Computed properties of PbGePAs (R3m)

This crystal was built from PbSnPAs (R3m; itself made from InP by substitution) by replacing Sn by Ge.

Method
Structure relaxed by rev-vdW-DF2 in the program VASP.

Computing times, on virtual CPUs of a shared server
Method | k-points | One run
rev-vdW-DF2 (VASP) | 10×10×10 | 2.3 min on 1 CPU
r2SCAN (VASP) | 10×10×10 | 4 min on 2 CPUs
One run is the wall time to compute the 4-atom cell from scratch, at fixed geometry with those k-points, plus any analysis of its bands, orbitals and charges, which differs between methods.

A machine-learned potential finds that this structure, once disturbed, distorts and gains at least 108 meV per atom. The density of states is a broadened average over interpolated bands, and can be 20% or more from the value at the Fermi level itself. The formation energy's elemental references include orthorhombic P. The Fermi velocity is from interpolated bands, which at times puts it 10 to 20% too low.

Structure
The crystal is trigonal (R3m). Its primitive cell in fractional coordinates:
a, b, c = 3.516, 3.516, 9.401 Å; α, β, γ = 100.78°, 100.78°, 60°
P 0.8706 0.8706 0.6118
As 0.4064 0.4064 0.2192
Ge 0.4956 0.4956 0.4869
Pb 0.9774 0.9774 0.9321

Properties
Property | rev-vdW-DF2
Formation energy (eV/atom) | 0.151
Volume per atom (Å³) | 24.57
Density of states at E_F (states/eV per atom) | 0.34
Mean Fermi velocity (10⁵ m/s) | 8.8

It has no band gap in rev-vdW-DF2, and the states at the Fermi level are mainly As p and Pb p.

Stability
In rev-vdW-DF2 it is unstable against its elements.